Relaxed structures: WMo2Cr

In WMo2Cr, every Cr atom was replaced by Ta or Re. Each began in the structure of WMo2Cr, and the atoms and the lattice relaxed within its symmetry.

WMo2Cr (P4/mmm), relaxed in LDA (GPAW):
{"group": "P4/mmm", "cell": {"a": 3.048, "c": 6.085}, "sites": [["Cr", "1b", 0, 0, 0.5], ["Mo", "2h", 0.5, 0.5, 0.2598], ["W", "1a", 0, 0, 0]]}

WMo2Ta (P4/mmm), relaxed in LDA (GPAW):
{"group": "P4/mmm", "cell": {"a": 3.143, "c": 6.298}, "sites": [["Mo", "2h", 0.5, 0.5, 0.2455], ["Ta", "1b", 0, 0, 0.5], ["W", "1a", 0, 0, 0]]}

WMo2Re (P4/mmm), relaxed in PBEsol (VASP):
{"group": "P4/mmm", "cell": {"a": 3.124, "c": 6.256}, "sites": [["Mo", "2h", 0.5, 0.5, 0.2493], ["Re", "1b", 0, 0, 0.5], ["W", "1a", 0, 0, 0]]}

WMo2Re (P4/mmm), relaxed in LDA (GPAW):
{"group": "P4/mmm", "cell": {"a": 3.101, "c": 6.205}, "sites": [["Mo", "2h", 0.5, 0.5, 0.2489], ["Re", "1b", 0, 0, 0.5], ["W", "1a", 0, 0, 0]]}

WMo2Ta (P4/mmm), held on the lattice of WMo2Cr, relaxed in r2SCAN (VASP):
{"group": "P4/mmm", "cell": {"a": 3.092, "c": 6.173}, "sites": [["Mo", "2h", 0.5, 0.5, 0.2463], ["Ta", "1b", 0, 0, 0.5], ["W", "1a", 0, 0, 0]]}

WMo2Ta (P4/mmm), held on the lattice of WMo2Cr, relaxed in PBEsol (VASP):
{"group": "P4/mmm", "cell": {"a": 3.073, "c": 6.134}, "sites": [["Mo", "2h", 0.5, 0.5, 0.2467], ["Ta", "1b", 0, 0, 0.5], ["W", "1a", 0, 0, 0]]}

WMo2Ta (P4/mmm), held on the lattice of WMo2Cr, relaxed in LDA (GPAW):
{"group": "P4/mmm", "cell": {"a": 3.048, "c": 6.085}, "sites": [["Mo", "2h", 0.5, 0.5, 0.2469], ["Ta", "1b", 0, 0, 0.5], ["W", "1a", 0, 0, 0]]}
